TaNb2VN4 (R3m)

The starting structure is that of NbN (Fm-3m), with 1/4 of the Nb replaced by V and 1/4 of the Nb replaced by Ta in one ordered arrangement.

Structure relaxed by PBE in the program VASP. Relaxed separately: the machine-learned potential PET-OMat-S.

Computing times, on virtual CPUs of a shared server
Method | k-points | One run
PBE (VASP) | 13×13×13 | 2.1 min on 8 CPUs
SCAN (VASP) | 13×13×13 | 3 min on 16 CPUs
PET-OMat-S | n/a | under 1 s on 1 CPU
One run is the wall time to compute the 8-atom cell from scratch, at fixed geometry with those k-points, plus any analysis of its bands, orbitals and charges, which differs between methods.

A machine-learned potential finds that this structure, once disturbed, distorts and gains at least 51 meV per atom. The density of states is a broadened average over interpolated bands, and can be 20% or more from the value at the Fermi level itself. The k-mesh alone can make changes of about 3% in the density of states, so its trend here is hardly resolved.

data_TaNb2VN4
_symmetry_space_group_name_H-M 'R3m'
_symmetry_Int_Tables_number 160
_cell_length_a 3.085
_cell_length_b 3.085
_cell_length_c 30.074
_cell_angle_alpha 90
_cell_angle_beta 90
_cell_angle_gamma 120
loop_
_atom_site_label
_atom_site_fract_x
_atom_site_fract_y
_atom_site_fract_z
N1 0 0 0.9974
N2 0 0 0.7473
N3 0 0 0.502
N4 0 0 0.2545
V1 0 0 0.6233
Nb1 0 0 0.1248
Nb2 0 0 0.8783
Ta1 0 0 0.3725

Property | Method and value
Formation energy (eV/atom) | PBE gives −0.951, PET-OMat-S gives −0.952
Volume per atom (Å³) | PBE gives 10.33, PET-OMat-S gives 10.56
Bulk modulus (GPa) | PET-OMat-S gives 255
Density of states at E_F (states/eV per atom) | PBE gives 0.61

It has no band gap in PBE, and the states at the Fermi level are mainly V d and Nb d.

At 0 K, PET-OMat-S finds it unstable, with imaginary vibration in a supercell of 32 atoms (down to 172i cm⁻¹).